Relaxed structures: W2Mo2S5Se3

In W2Mo2S5Se3, a fraction x of the W atoms was replaced by Ta. Every composition used one cell of 12 atoms with 2 of these sites, and the atoms and the lattice relaxed.

Ta2Mo2S5Se3 (Pm), relaxed in PBE+D3(BJ) (VASP):
{"group": "Pm", "cell": {"a": 5.676, "b": 3.281, "c": 12.26, "beta": 90.73}, "sites": [["Mo", "1b", 0.1756, 0.5, 0.7455], ["Mo", "1b", 0.8278, 0.5, 0.2514], ["S", "1a", 0.33, 0, 0.62], ["S", "1a", 0.3382, 0, 0.8712], ["S", "1a", 0.6683, 0, 0.375], ["S", "1b", 0.1551, 0.5, 0.1276], ["S", "1b", 0.8395, 0.5, 0.6216], ["Se", "1a", 0.6618, 0, 0.1121], ["Se", "1b", 0.1603, 0.5, 0.3934], ["Se", "1b", 0.8477, 0.5, 0.8858], ["Ta", "1a", 0.3263, 0, 0.2518], ["Ta", "1a", 0.6694, 0, 0.7447]]}
